Relaxed structures: Ti7VSi8

The amount of Hf in Ti7VSi8 was varied, by putting it in place of one Ti atom (site 5 of 5) in cells of 32 and 16 atoms. In each cell the atoms and the lattice relaxed.

Ti7VSi8 (Pmmm), relaxed in PBEsol:
{"group": "Pmmm", "cell": {"a": 4.122, "b": 7.154, "c": 7.551}, "sites": [["Si", "2q", 0, 0, 0.2488], ["Si", "2r", 0, 0.5, 0.2476], ["Si", "4v", 0.5, 0.2461, 0.2475], ["Ti", "1d", 0.5, 0, 0.5], ["Ti", "1f", 0.5, 0.5, 0], ["Ti", "1h", 0.5, 0.5, 0.5], ["Ti", "2m", 0, 0.2441, 0], ["Ti", "2n", 0, 0.249, 0.5], ["V", "1b", 0.5, 0, 0]]}

Ti7VSi8 (Pmmm), relaxed in r2SCAN+SOC:
{"group": "Pmmm", "cell": {"a": 4.152, "b": 7.191, "c": 7.587}, "sites": [["Si", "2q", 0, 0, 0.2492], ["Si", "2r", 0, 0.5, 0.2475], ["Si", "4v", 0.5, 0.2459, 0.2475], ["Ti", "1d", 0.5, 0, 0.5], ["Ti", "1f", 0.5, 0.5, 0], ["Ti", "1h", 0.5, 0.5, 0.5], ["Ti", "2m", 0, 0.2436, 0], ["Ti", "2n", 0, 0.2491, 0.5], ["V", "1b", 0.5, 0, 0]]}

Ti7VSi8 (Pmmm), relaxed in HSE06:
{"group": "Pmmm", "cell": {"a": 4.184, "b": 7.143, "c": 7.563}, "sites": [["Si", "2q", 0, 0, 0.2501], ["Si", "2r", 0, 0.5, 0.247], ["Si", "4v", 0.5, 0.2459, 0.2472], ["Ti", "1d", 0.5, 0, 0.5], ["Ti", "1f", 0.5, 0.5, 0], ["Ti", "1h", 0.5, 0.5, 0.5], ["Ti", "2m", 0, 0.2425, 0], ["Ti", "2n", 0, 0.2488, 0.5], ["V", "1b", 0.5, 0, 0]]}

Ti7VSi8 (Pmmm), relaxed in HISS+SOC:
{"group": "Pmmm", "cell": {"a": 4.147, "b": 7.119, "c": 7.571}, "sites": [["Si", "2q", 0, 0, 0.2504], ["Si", "2r", 0, 0.5, 0.2471], ["Si", "4v", 0.5, 0.2461, 0.2474], ["Ti", "1d", 0.5, 0, 0.5], ["Ti", "1f", 0.5, 0.5, 0], ["Ti", "1h", 0.5, 0.5, 0.5], ["Ti", "2m", 0, 0.242, 0], ["Ti", "2n", 0, 0.2487, 0.5], ["V", "1b", 0.5, 0, 0]]}

Hf substituting for Ti (site 5 of 5) in Ti7VSi8 (Pmmm), 7.14% Hf, relaxed in r2SCAN:
{"group": "Fmmm", "cell": {"a": 8.36, "b": 14.493, "c": 15.18}, "sites": [["Hf", "4b", 0, 0, 0.5], ["Si", "16j", 0.25, 0.25, 0.1255], ["Si", "16m", 0, 0.1259, 0.1254], ["Si", "16m", 0, 0.1317, 0.3758], ["Si", "16n", 0.236, 0, 0.1246], ["Ti", "4a", 0, 0, 0], ["Ti", "8c", 0, 0.25, 0.25], ["Ti", "8i", 0, 0, 0.2566], ["Ti", "16k", 0.25, 0.1259, 0.25], ["Ti", "16o", 0.2442, 0.1305, 0], ["V", "8h", 0, 0.25, 0]]}

Hf substituting for Ti (site 5 of 5) in Ti7VSi8 (Pmmm), 7.14% Hf, relaxed in PBEsol:
{"group": "Fmmm", "cell": {"a": 8.328, "b": 14.359, "c": 15.121}, "sites": [["Hf", "4b", 0, 0, 0.5], ["Si", "16j", 0.25, 0.25, 0.1254], ["Si", "16m", 0, 0.1262, 0.1251], ["Si", "16m", 0, 0.1313, 0.3755], ["Si", "16n", 0.2379, 0, 0.1246], ["Ti", "4a", 0, 0, 0], ["Ti", "8c", 0, 0.25, 0.25], ["Ti", "8i", 0, 0, 0.2556], ["Ti", "16k", 0.25, 0.1259, 0.25], ["Ti", "16o", 0.2448, 0.1302, 0], ["V", "8h", 0, 0.2499, 0.5]]}

Hf substituting for Ti (site 5 of 5) in Ti7VSi8 (Pmmm), 7.14% Hf, relaxed in r2SCAN+SOC:
{"group": "Fmmm", "cell": {"a": 8.359, "b": 14.491, "c": 15.179}, "sites": [["Hf", "4b", 0, 0, 0.5], ["Si", "16j", 0.25, 0.25, 0.1255], ["Si", "16m", 0, 0.1259, 0.1254], ["Si", "16m", 0, 0.1317, 0.3759], ["Si", "16n", 0.2361, 0, 0.1246], ["Ti", "4a", 0, 0, 0], ["Ti", "8c", 0, 0.25, 0.25], ["Ti", "8i", 0, 0, 0.2566], ["Ti", "16k", 0.25, 0.1259, 0.25], ["Ti", "16o", 0.2442, 0.1305, 0], ["V", "8h", 0, 0.25, 0.5]]}

Hf substituting for Ti (site 5 of 5) in Ti7VSi8 (Pmmm), 7.14% Hf, relaxed in HSE06:
{"group": "Fmmm", "cell": {"a": 8.458, "b": 14.378, "c": 15.112}, "sites": [["Hf", "4b", 0, 0, 0.5], ["Si", "16j", 0.25, 0.25, 0.1261], ["Si", "16m", 0, 0.1259, 0.1255], ["Si", "16m", 0, 0.1318, 0.3757], ["Si", "16n", 0.2349, 0, 0.1244], ["Ti", "4a", 0, 0, 0], ["Ti", "8c", 0, 0.25, 0.25], ["Ti", "8i", 0, 0, 0.257], ["Ti", "16k", 0.25, 0.1258, 0.25], ["Ti", "16o", 0.2432, 0.131, 0], ["V", "8h", 0, 0.2496, 0]]}

Hf substituting for Ti (site 5 of 5) in Ti7VSi8 (Pmmm), 7.14% Hf, relaxed in HISS+SOC:
{"group": "Fmmm", "cell": {"a": 8.363, "b": 14.344, "c": 15.132}, "sites": [["Hf", "4b", 0, 0, 0.5], ["Si", "16j", 0.25, 0.25, 0.1262], ["Si", "16m", 0, 0.1258, 0.1254], ["Si", "16m", 0, 0.1314, 0.3756], ["Si", "16n", 0.2369, 0, 0.1242], ["Ti", "4a", 0, 0, 0], ["Ti", "8c", 0, 0.25, 0.25], ["Ti", "8i", 0, 0, 0.2564], ["Ti", "16k", 0.25, 0.1258, 0.25], ["Ti", "16o", 0.243, 0.1313, 0], ["V", "8h", 0, 0.2496, 0.5]]}

Hf substituting for Ti (site 5 of 5) in Ti7VSi8 (Pmmm), 14.3% Hf, relaxed in r2SCAN:
16
Lattice="0 0 -4.1836 0 -7.2835 0 -7.6265 0 0" pbc="T T T"
Si -5.708 -5.536 -2.304
Si -1.918 -5.536 -2.304
Ti -3.813 -3.642 -2.304
Hf 0 -3.642 -2.304
Si -5.708 -1.747 -2.304
Si -1.918 -1.747 -2.304
Ti -3.813 0 -2.304
V 0 0 -2.304
Ti 0 -5.573 -0.212
Ti -3.813 -5.479 -0.212
Si -5.712 -3.642 -0.212
Si -1.914 -3.642 -0.212
Ti -3.813 -1.804 -0.212
Ti 0 -1.71 -0.212
Si -5.7 0 -0.212
Si -1.927 0 -0.212

Hf substituting for Ti (site 5 of 5) in Ti7VSi8 (Pmmm), 14.3% Hf, relaxed in PBEsol:
16
Lattice="0 0 -4.1553 0 -7.24 0 -7.5916 0 0" pbc="T T T"
Si -5.68 -5.501 -2.289
Si -1.911 -5.501 -2.289
Ti -3.796 -3.62 -2.289
Hf 0 -3.62 -2.289
Si -5.68 -1.739 -2.289
Si -1.911 -1.739 -2.289
Ti -3.796 0 -2.289
V 0 0 -2.289
Ti 0 -5.534 -0.211
Ti -3.796 -5.447 -0.211
Si -5.683 -3.62 -0.211
Si -1.909 -3.62 -0.211
Ti -3.796 -1.793 -0.211
Ti 0 -1.706 -0.211
Si -5.676 0 -0.211
Si -1.916 0 -0.211

Hf substituting for Ti (site 5 of 5) in Ti7VSi8 (Pmmm), 14.3% Hf, relaxed in r2SCAN+SOC:
16
Lattice="0 0 -4.1844 0 -7.282 0 -7.6241 0 0" pbc="T T T"
Si -5.707 -5.534 -2.305
Si -1.917 -5.534 -2.305
Ti -3.812 -3.641 -2.305
Hf 0 -3.641 -2.305
Si -5.707 -1.748 -2.305
Si -1.917 -1.748 -2.305
Ti -3.812 0 -2.305
V 0 0 -2.305
Ti 0 -5.571 -0.212
Ti -3.812 -5.478 -0.212
Si -5.711 -3.641 -0.212
Si -1.913 -3.641 -0.212
Ti -3.812 -1.804 -0.212
Ti 0 -1.711 -0.212
Si -5.698 0 -0.212
Si -1.926 0 -0.212

Hf substituting for Ti (site 5 of 5) in Ti7VSi8 (Pmmm), 14.3% Hf, relaxed in HSE06:
16
Lattice="0 0 -4.2207 0 -7.2334 0 -7.6097 0 0" pbc="T T T"
Si -5.692 -5.499 -2.325
Si -1.918 -5.499 -2.325
Ti -3.805 -3.617 -2.325
Hf 0 -3.617 -2.325
Si -5.692 -1.734 -2.325
Si -1.918 -1.734 -2.325
Ti -3.805 0 -2.325
V 0 0 -2.325
Ti 0 -5.547 -0.214
Ti -3.805 -5.441 -0.214
Si -5.703 -3.617 -0.214
Si -1.907 -3.617 -0.214
Ti -3.805 -1.793 -0.214
Ti 0 -1.687 -0.214
Si -5.676 0 -0.214
Si -1.934 0 -0.214

Hf substituting for Ti (site 5 of 5) in Ti7VSi8 (Pmmm), 14.3% Hf, relaxed in HISS+SOC:
16
Lattice="0 0 -4.1759 0 -7.2128 0 -7.6206 0 0" pbc="T T T"
Si -5.702 -5.481 -2.3
Si -1.918 -5.481 -2.3
Ti -3.81 -3.606 -2.3
Hf 0 -3.606 -2.3
Si -5.702 -1.732 -2.3
Si -1.918 -1.732 -2.3
Ti -3.81 0 -2.3
V 0 0 -2.3
Ti 0 -5.537 -0.212
Ti -3.81 -5.425 -0.212
Si -5.714 -3.606 -0.212
Si -1.907 -3.606 -0.212
Ti -3.81 -1.787 -0.212
Ti 0 -1.675 -0.212
Si -5.683 0 -0.212
Si -1.938 0 -0.212
